Relaxed structures: LiCl

Films of LiCl with (11-20) faces were cut to different thicknesses. Each has the bulk's composition, and bare surfaces. The in-plane lattice was held at the bulk's, and all atoms relaxed.

The (11-20) surface of LiCl (P63mc), 5.9 Å film, relaxed in PBE (GPAW):
12
Lattice="6.2846 0 0 0 6.8129 0 0 0 16.9334" pbc="T T F"
Cl 3.941 1.191 6.47
Cl 0.799 5.622 6.47
Li 6.201 0.911 6.738
Li 3.059 5.902 6.738
Cl 0.82 2.231 8.467
Li 3.248 2.278 8.467
Li 0.106 4.535 8.467
Cl 3.962 4.582 8.467
Li 6.201 0.911 10.196
Li 3.059 5.902 10.196
Cl 3.941 1.191 10.464
Cl 0.799 5.622 10.464

The (11-20) surface of LiCl (P63mc), 7.9 Å film, relaxed in PBE (GPAW):
16
Lattice="6.2846 0 0 0 6.8129 0 0 0 18.9002" pbc="T T F"
Cl 3.934 1.188 6.441
Cl 0.792 5.625 6.441
Li 6.179 0.893 6.796
Li 3.036 5.92 6.796
Li 3.219 2.292 8.381
Li 0.077 4.521 8.381
Cl 0.809 2.238 8.492
Cl 3.951 4.575 8.492
Cl 3.951 1.168 10.408
Cl 0.809 5.645 10.408
Li 0.077 1.114 10.519
Li 3.219 5.698 10.519
Li 3.036 2.513 12.104
Li 6.179 4.3 12.104
Cl 0.792 2.218 12.459
Cl 3.934 4.595 12.459

The (11-20) surface of LiCl (P63mc), 9.8 Å film, relaxed in PBE (GPAW):
20
Lattice="6.2846 0 0 0 6.8129 0 0 0 20.8669" pbc="T T F"
Cl 3.92 1.187 6.449
Cl 0.777 5.626 6.449
Li 6.17 0.901 6.767
Li 3.027 5.912 6.767
Li 3.214 2.28 8.41
Li 0.072 4.533 8.41
Cl 0.803 2.248 8.457
Cl 3.945 4.565 8.457
Li 0.058 1.128 10.433
Cl 3.938 1.154 10.433
Cl 0.796 5.659 10.433
Li 3.2 5.685 10.433
Cl 0.803 2.248 12.41
Cl 3.945 4.565 12.41
Li 3.214 2.28 12.457
Li 0.072 4.533 12.457
Li 6.17 0.901 14.1
Li 3.027 5.912 14.1
Cl 3.92 1.187 14.417
Cl 0.777 5.626 14.417

The (11-20) surface of LiCl (P63mc), 11.8 Å film, relaxed in PBE (GPAW):
24
Lattice="6.2846 0 0 0 6.8129 0 0 0 22.8336" pbc="T T F"
Cl 3.914 1.187 6.439
Cl 0.772 5.626 6.439
Li 6.162 0.897 6.774
Li 3.019 5.915 6.774
Li 3.204 2.284 8.39
Li 0.062 4.529 8.39
Cl 0.795 2.247 8.465
Cl 3.937 4.566 8.465
Cl 3.938 1.147 10.404
Cl 0.795 5.666 10.404
Li 0.056 1.132 10.459
Li 3.198 5.681 10.459
Cl 0.795 2.26 12.43
Li 3.198 2.274 12.374
Li 0.056 4.539 12.374
Cl 3.938 4.553 12.43
Li 0.062 1.122 14.443
Cl 3.937 1.16 14.368
Cl 0.795 5.653 14.368
Li 3.204 5.691 14.443
Li 3.019 2.509 16.06
Li 6.162 4.304 16.06
Cl 0.772 2.219 16.395
Cl 3.914 4.594 16.395
